Relaxed structures: Y6GaAs2Se3

One point defect at a time was put into Y6GaAs2Se3: As-on-Se antisite (site 1 of 2); Ga interstitial; C interstitial. The perfect cell has 36 atoms. Its lattice was held, and the atoms relaxed.

A neutral As-on-Se antisite (site 1 of 2) in Y6GaAs2Se3 (C2/m), 36-atom cell, relaxed in r2SCAN:
{"group": "P-1", "cell": {"a": 9.251, "b": 10.877, "c": 10.877, "alpha": 111.73, "beta": 94.18, "gamma": 114.88}, "sites": [["As", "1h", 0.5, 0.5, 0.5], ["As", "2i", 0.3348, 0.4456, 0.1104], ["As", "2i", 0.335, 0.7796, 0.4444], ["As", "2i", 0.3359, 0.1135, 0.7771], ["Ga", "1a", 0, 0, 0], ["Ga", "2i", 0.0017, 0.6661, 0.6662], ["Se", "2i", 0.1672, 0.0523, 0.3912], ["Se", "2i", 0.1673, 0.3869, 0.7258], ["Se", "2i", 0.1686, 0.7204, 0.0584], ["Se", "2i", 0.4992, 0.1654, 0.1655], ["Y", "2i", 0.0878, 0.525, 0.2006], ["Y", "2i", 0.0884, 0.1916, 0.8669], ["Y", "2i", 0.0885, 0.8587, 0.534], ["Y", "2i", 0.245, 0.9166, 0.9129], ["Y", "2i", 0.248, 0.253, 0.2502], ["Y", "2i", 0.2498, 0.5826, 0.5799], ["Y", "2i", 0.4239, 0.9712, 0.3111], ["Y", "2i", 0.4241, 0.6381, 0.978], ["Y", "2i", 0.4248, 0.309, 0.6408]]}

A neutral As-on-Se antisite (site 1 of 2) in Y6GaAs2Se3 (C2/m), 36-atom cell, relaxed in PBEsol (doubtful: it relaxed to a cell whose proportions differ from the given one's by over 8%):
{"group": "P-1", "cell": {"a": 9.131, "b": 10.722, "c": 10.722, "alpha": 111.69, "beta": 114.79, "gamma": 94.26}, "sites": [["As", "1d", 0.5, 0, 0], ["As", "2i", 0.334, 0.6107, 0.9448], ["As", "2i", 0.3341, 0.9445, 0.2787], ["As", "2i", 0.3351, 0.2773, 0.6126], ["Ga", "1g", 0, 0.5, 0.5], ["Ga", "2i", 0.0015, 0.1662, 0.166], ["Se", "2i", 0.1669, 0.8907, 0.5531], ["Se", "2i", 0.1671, 0.2248, 0.8873], ["Se", "2i", 0.1681, 0.5577, 0.221], ["Se", "2i", 0.4991, 0.6659, 0.6657], ["Y", "2i", 0.0879, 0.6985, 0.027], ["Y", "2i", 0.0884, 0.0319, 0.3606], ["Y", "2i", 0.0885, 0.3649, 0.6937], ["Y", "2i", 0.249, 0.4146, 0.4176], ["Y", "2i", 0.2509, 0.751, 0.7532], ["Y", "2i", 0.2528, 0.0816, 0.0838], ["Y", "2i", 0.4228, 0.8107, 0.4713], ["Y", "2i", 0.4229, 0.4773, 0.1379], ["Y", "2i", 0.4235, 0.141, 0.808]]}

A neutral Ga interstitial in Y6GaAs2Se3 (C2/m), 36-atom cell, relaxed in r2SCAN:
37
Lattice="1.9428 4.069 -8.0782 9.0029 6.1035 -0.002 9.0029 -6.1035 -0.002" pbc="T T T"
Ga 12.086 8.136 -7.639
Y 4.805 4.198 -7.475
Y 13.816 5.976 -7.465
Y 13.66 2.035 -7.448
Se 7.609 -0.019 -6.789
Se 16.461 2.038 -6.833
Se 7.608 4.081 -6.795
Y 10.499 0.015 -6.172
Y 10.502 4.041 -6.168
Y 10.084 8.17 -5.871
As 13.292 0.017 -5.448
As 4.271 2.038 -5.443
As 13.304 4.055 -5.443
Y 7.056 2.028 -4.766
Y 16.06 4.061 -4.708
Y 7.037 6.116 -4.727
Se 9.965 2.005 -4.125
Se 9.947 6.058 -4.067
Se 9.94 -1.955 -4.024
Y 12.863 -2.017 -3.516
Y 3.887 -0.021 -3.497
Y 12.888 2.038 -3.497
As 6.643 0.021 -2.787
As 15.644 2.02 -2.764
As 6.606 4.058 -2.813
Y 9.383 4.029 -2.2
Y 9.424 -4.064 -2.003
Y 9.43 0.018 -1.995
Se 12.356 -0.024 -1.459
Se 3.348 2.064 -1.47
Se 12.482 4.066 -1.519
Y 6.268 -2.034 -0.792
Y 15.216 -0.018 -0.811
Y 6.215 2.047 -0.81
Ga 8.977 -2.033 -0.061
Ga 17.975 0.005 -0.036
Ga 8.963 2.027 -0.011

A neutral Ga interstitial in Y6GaAs2Se3 (C2/m), 36-atom cell, relaxed in PBEsol (doubtful: it relaxed to a cell whose proportions differ from the given one's by over 8%):
37
Lattice="1.9083 4.0131 -7.9765 8.8726 6.0197 0.0052 8.8726 -6.0197 0.0052" pbc="T T T"
Ga 11.976 8.023 -7.602
Y 4.774 4.191 -7.356
Y 13.491 2.007 -7.34
Y 13.653 5.843 -7.336
Se 7.518 -0.026 -6.699
Se 16.243 2.011 -6.728
Se 7.515 4.031 -6.703
Y 10.328 0.01 -6.054
Y 10.331 3.987 -6.042
Y 9.986 8.062 -5.804
As 13.085 0.032 -5.359
As 4.208 2.006 -5.39
As 13.093 3.986 -5.344
Y 6.961 1.996 -4.712
Y 6.937 6.037 -4.669
Y 15.827 4.004 -4.639
Se 9.814 1.969 -4.065
Se 9.785 -1.93 -3.978
Se 9.8 5.986 -4.013
Y 12.652 -1.988 -3.458
Y 3.81 -0.017 -3.435
Y 12.673 2.005 -3.413
As 6.489 4.001 -2.778
As 6.539 0.018 -2.737
As 15.406 1.996 -2.705
Y 9.216 3.971 -2.21
Y 9.294 -4.001 -2.019
Y 9.299 0.014 -2.004
Se 3.285 2.044 -1.455
Se 12.161 -0.037 -1.427
Se 12.252 4.016 -1.439
Y 6.139 -2.004 -0.767
Y 14.966 -0.024 -0.788
Y 6.095 2.022 -0.793
Ga 8.849 -2.005 -0.052
Ga 17.721 0.02 -0.04
Ga 8.835 1.985 -0.016

A neutral C interstitial in Y6GaAs2Se3 (C2/m), 36-atom cell, relaxed in r2SCAN:
37
Lattice="1.9428 4.069 -8.0782 9.0029 6.1035 -0.002 9.0029 -6.1035 -0.002" pbc="T T T"
Ga 11.023 2.212 -8.06
Ga 11.028 6.032 -8.078
Y 4.654 4.132 -7.363
Y 13.8 6.167 -7.361
Y 13.803 2.071 -7.348
Se 7.627 0.089 -6.751
Se 16.628 2.031 -6.738
Se 7.444 4.159 -6.589
Y 10.511 0.084 -6.132
Y 10.51 8.151 -6.149
Y 10.469 4.148 -5.991
As 4.292 2.084 -5.379
As 13.324 4.12 -5.395
As 13.3 0.065 -5.347
Y 7.059 2.104 -4.666
Y 16.103 4.093 -4.709
Y 7.048 6.173 -4.581
Se 10.006 -2.024 -4.098
Se 9.996 2.098 -4.04
Se 9.962 6.192 -3.981
Y 12.899 -1.992 -3.406
Y 3.878 0.048 -3.434
Y 12.922 2.111 -3.399
As 6.615 0.033 -2.896
As 15.665 2.146 -2.662
As 6.648 4.082 -2.656
Y 9.489 0.029 -2.107
Y 9.452 -3.963 -1.936
Y 9.449 4.092 -1.942
Se 12.397 0.054 -1.357
Se 3.412 2.079 -1.343
Se 12.414 4.139 -1.343
Y 6.399 -1.74 -0.672
Y 15.26 0.058 -0.708
Y 6.403 1.844 -0.686
C 8.16 0.051 -0.212
Ga 9.003 -6.046 -0.004

A neutral C interstitial in Y6GaAs2Se3 (C2/m), 36-atom cell, relaxed in PBEsol (doubtful: it relaxed to a cell whose proportions differ from the given one's by over 8%):
37
Lattice="1.9083 4.0131 -7.9765 8.8726 6.0197 0.0052 8.8726 -6.0197 0.0052" pbc="T T T"
Ga 10.852 2.197 -7.946
Y 4.612 4.076 -7.264
Y 13.624 6.087 -7.259
Y 13.628 2.039 -7.246
Se 7.523 0.089 -6.667
Se 16.396 1.995 -6.653
Se 7.347 4.108 -6.501
Y 10.346 0.081 -6.019
Y 10.347 8.033 -6.038
Y 10.283 4.1 -5.871
As 13.1 0.064 -5.275
As 4.226 2.055 -5.312
As 13.111 4.064 -5.327
Y 15.873 4.034 -4.652
Y 6.965 2.074 -4.607
Y 6.949 6.093 -4.516
Se 9.861 -2.003 -4.049
Se 9.85 2.068 -3.983
Se 9.815 6.115 -3.915
Y 3.817 0.047 -3.377
Y 12.704 -1.965 -3.345
Y 12.728 2.083 -3.34
As 6.529 0.026 -2.844
As 15.443 2.124 -2.603
As 6.557 4.024 -2.608
Y 9.36 0.02 -2.119
Y 9.333 -3.904 -1.93
Y 9.331 4.038 -1.942
Se 12.2 0.054 -1.327
Se 3.358 2.049 -1.318
Se 12.229 4.083 -1.309
Y 6.263 -1.731 -0.652
Y 15.005 0.056 -0.686
Y 6.271 1.834 -0.679
C 8.023 0.05 -0.216
Ga 8.871 -5.964 0
Ga 8.953 1.921 -0.001
